Relaxed structures: HfTiO4

One point defect at a time was put into HfTiO4: Hf-on-Ti antisite; Hf vacancy. The perfect cell has 36 atoms. Its lattice was held, and the atoms relaxed.

A neutral Hf-on-Ti antisite in HfTiO4 (C2/m), 36-atom cell, relaxed in PBEsol (Quantum ESPRESSO):
36
Lattice="2.8422 0 -7.2138 5.3834 -5.8273 0.0321 -5.3834 -5.8273 -0.0321" pbc="T T T"
O 1.738 -7.748 -6.655
O 1.738 -3.907 -6.655
O 7.165 -5.827 -6.533
Ti 3.566 -7.767 -5.883
Ti -1.768 -5.827 -5.863
Ti 3.566 -3.888 -5.883
O 3.934 -9.704 -5.737
O 3.924 -5.827 -5.732
O 3.934 -1.95 -5.737
O 5.411 -7.762 -5.17
O 5.411 -3.893 -5.17
O 0.044 -5.827 -5.132
Hf 0.525 -7.782 -5.005
Hf 5.92 -5.827 -4.963
Hf 0.525 -3.873 -5.005
O 2.515 -7.794 -4.271
O -2.812 -5.827 -4.278
O 2.515 -3.861 -4.271
O 0.302 -7.803 -2.964
O 5.786 -5.827 -2.958
O 0.302 -3.852 -2.964
Hf 2.272 -7.794 -2.235
Hf -3.028 -5.827 -2.247
Hf 2.272 -3.861 -2.235
O -2.578 -7.763 -2.065
O 2.72 -5.827 -2.077
O -2.578 -3.891 -2.065
O -1.135 -9.653 -1.48
O -1.053 -5.827 -1.494
O -1.135 -2.002 -1.48
Ti -0.738 -7.759 -1.333
Hf 4.654 -5.827 -1.293
Ti -0.738 -3.895 -1.333
O 1.086 -7.782 -0.565
O -4.189 -5.827 -0.552
O 1.086 -3.872 -0.565

A neutral Hf vacancy in HfTiO4 (C2/m), 36-atom cell, spin-polarized, relaxed in PBEsol (Quantum ESPRESSO):
35
Lattice="2.8422 0 -7.2138 5.3834 -5.8273 0.0321 -5.3834 -5.8273 -0.0321" pbc="T T T"
O 7.371 -5.827 -6.758
O 1.701 -7.853 -6.677
O 1.701 -3.801 -6.677
O 3.42 -5.827 -5.862
O 3.959 -9.733 -5.751
Ti 3.686 -7.844 -5.836
Ti 3.686 -3.811 -5.836
O 3.959 -1.922 -5.751
Ti -1.699 -5.827 -5.7
O 5.355 -7.713 -5.22
O 0.163 -5.827 -5.172
O 5.355 -3.942 -5.22
Hf 0.552 -7.856 -4.993
Hf 0.552 -3.799 -4.993
O 2.544 -7.8 -4.251
O 2.544 -3.855 -4.251
O -2.551 -5.827 -4.171
O 0.311 -7.833 -2.94
O 5.737 -5.827 -2.923
O 0.311 -3.821 -2.94
Hf -3.137 -5.827 -2.307
Hf 2.286 -7.781 -2.201
Hf 2.286 -3.874 -2.201
O 2.783 -5.827 -2.123
O -2.635 -7.756 -1.962
O -2.635 -3.899 -1.962
O -1.101 -9.701 -1.488
O -1.08 -5.827 -1.463
Ti 4.655 -5.827 -1.55
O -1.101 -1.953 -1.488
Ti -0.763 -7.734 -1.303
Ti -0.763 -3.92 -1.303
O 1.092 -7.662 -0.537
O -4.387 -5.827 -0.533
O 1.092 -3.993 -0.537
